Relaxed structures: Si5C2Ge3

In Si5C2Ge3, one C atom in 6 (site 1 of 2) was replaced by B or P. All runs used one cell of 30 atoms, in which the atoms and the lattice relaxed.

Si5C2Ge3 (Cm), relaxed in PBEsol (GPAW):
{"group": "Cm", "cell": {"a": 6.142, "b": 3.548, "c": 15.241, "beta": 97.71}, "sites": [["C", "2a", 0.1515, 0.5, 0.9544], ["C", "2a", 0.4474, 0, 0.3424], ["Ge", "2a", 0.0488, 0, 0.1465], ["Ge", "2a", 0.2532, 0, 0.7591], ["Ge", "2a", 0.3448, 0.5, 0.5347], ["Si", "2a", 0.1096, 0.5, 0.8283], ["Si", "2a", 0.2009, 0, 0.6028], ["Si", "2a", 0.2922, 0.5, 0.3766], ["Si", "2a", 0.4053, 0, 0.2161], ["Si", "2a", 0.4963, 0.5, 0.989]]}

B substituting for C (site 1 of 2) in Si5C2Ge3 (Cm), 1 in 6, relaxed in PBEsol (GPAW):
30
Lattice="-5.3318 -3.0783 0.0019 0.0016 -6.1594 0.0009 1.7732 1.0238 15.172" pbc="T T T"
Ge -3.576 -6.171 2.231
Ge -1.779 -3.052 2.23
Ge 0.023 -0.015 2.229
Si -1.776 -7.17 3.293
Si -3.541 -4.114 3.293
Si -0.014 -4.115 3.285
C -1.776 -7.171 5.203
C -3.542 -4.113 5.203
C -0.012 -4.114 5.194
Si -3.558 -8.21 5.721
Si -1.774 -5.131 5.736
Si -0.001 -2.058 5.719
Ge -3.566 -8.206 8.11
Ge -1.767 -5.127 8.121
Ge -0.001 -2.067 8.108
Si -3.543 -6.153 9.137
Si -1.794 -3.069 9.136
Si 0 -0.02 9.135
Ge -3.549 -6.156 11.498
Ge -1.791 -3.074 11.498
Ge -0.003 -0.014 11.497
Si -0.004 -4.109 12.519
Si -1.78 -7.187 12.587
Si -3.558 -4.109 12.587
C -1.78 -7.187 14.493
C -3.558 -4.108 14.493
B -0.003 -4.109 14.503
Si -1.825 -5.16 15.002
Si -3.514 -2.081 15.001
Si -0.004 -2.003 15

P substituting for C (site 1 of 2) in Si5C2Ge3 (Cm), 1 in 6, relaxed in PBEsol (GPAW) (doubtful):
30
Lattice="-5.4532 -3.1484 -0.0001 -0.0015 -6.2942 -0.0001 1.8186 1.05 15.0001" pbc="T T T"
Ge -3.653 -6.304 2.26
Ge -1.82 -3.125 2.259
Ge 0.018 -0.013 2.259
Si -1.818 -7.334 3.233
Si -3.627 -4.201 3.233
Si -0.009 -4.201 3.223
C -1.818 -7.32 5.14
C -3.615 -4.208 5.14
C -0.021 -4.208 5.128
Si -3.643 -8.389 5.648
Si 0 -2.105 5.648
Si -1.812 -5.242 5.661
Ge -3.651 -8.384 8.038
Ge -1.804 -5.237 8.046
Ge 0 -2.114 8.038
Si -3.616 -6.283 8.997
Si -1.838 -3.134 8.997
Si 0.002 -0.024 8.997
Ge -3.579 -6.262 11.374
Ge -1.879 -3.112 11.374
Ge 0.001 -0.07 11.374
Si -0.002 -4.197 12.123
Si -1.819 -7.343 12.414
Si -3.635 -4.197 12.414
C -1.819 -7.342 14.333
C -3.634 -4.197 14.333
P -0.003 -4.197 14.363
Si -2.08 -5.397 14.901
Si -3.368 -2.253 14.901
Si 0 -1.789 14.901
